Relaxed structures: TaNbP2

In TaNbP2, one Ta atom in 8 was replaced by Mo, W or Bi. All runs used one cell of 32 atoms, in which the atoms and the lattice relaxed.

Mo substituting for Ta in TaNbP2 (Pmm2), 1 in 8, relaxed in PBEsol (VASP):
{"group": "Fmm2", "cell": {"a": 13.137, "b": 13.231, "c": 11.367}, "sites": [["Mo", "4a", 0, 0, 0.5418], ["Nb", "8d", 0.1248, 0, 0.2921], ["Nb", "8d", 0.1248, 0, 0.791], ["Nb", "16e", 0.1245, 0.2499, 0.7912], ["P", "8c", 0, 0.1234, 0.7067], ["P", "8c", 0, 0.1249, 0.2079], ["P", "16e", 0.1239, 0.1237, 0.459], ["P", "16e", 0.1253, 0.1249, 0.9582], ["P", "16e", 0.2496, 0.1249, 0.2089], ["Ta", "4a", 0, 0, 0.0415], ["Ta", "8b", 0.25, 0.25, 0.0425], ["Ta", "8c", 0, 0.2496, 0.0417], ["Ta", "8d", 0.2493, 0, 0.5419]]}

W substituting for Ta in TaNbP2 (Pmm2), 1 in 8, relaxed in PBEsol (VASP):
{"group": "Fmm2", "cell": {"a": 13.135, "b": 13.231, "c": 11.369}, "sites": [["Nb", "8d", 0.1246, 0, 0.2921], ["Nb", "8d", 0.1249, 0, 0.7909], ["Nb", "16e", 0.1246, 0.2498, 0.7912], ["P", "8c", 0, 0.1234, 0.7068], ["P", "8c", 0, 0.125, 0.2079], ["P", "16e", 0.124, 0.1237, 0.459], ["P", "16e", 0.1253, 0.1249, 0.9582], ["P", "16e", 0.2495, 0.125, 0.2089], ["Ta", "4a", 0, 0, 0.0415], ["Ta", "8b", 0.25, 0.25, 0.0425], ["Ta", "8c", 0, 0.2496, 0.0417], ["Ta", "8d", 0.2493, 0, 0.5421], ["W", "4a", 0, 0, 0.5418]]}

Bi substituting for Ta in TaNbP2 (Pmm2), 1 in 8, relaxed in PBEsol (VASP):
{"group": "Fmm2", "cell": {"a": 13.299, "b": 13.367, "c": 11.491}, "sites": [["Bi", "4a", 0, 0, 0.5438], ["Nb", "8d", 0.125, 0, 0.7937], ["Nb", "8d", 0.1257, 0, 0.29], ["Nb", "16e", 0.1278, 0.2498, 0.2902], ["P", "8c", 0, 0.1246, 0.2082], ["P", "8c", 0, 0.1345, 0.7192], ["P", "16e", 0.1245, 0.1254, 0.9589], ["P", "16e", 0.1318, 0.1336, 0.4534], ["P", "16e", 0.2498, 0.1224, 0.7075], ["Ta", "4a", 0, 0, 0.0418], ["Ta", "8b", 0.25, 0.25, 0.0433], ["Ta", "8c", 0, 0.2498, 0.0425], ["Ta", "8d", 0.2472, 0, 0.0403]]}
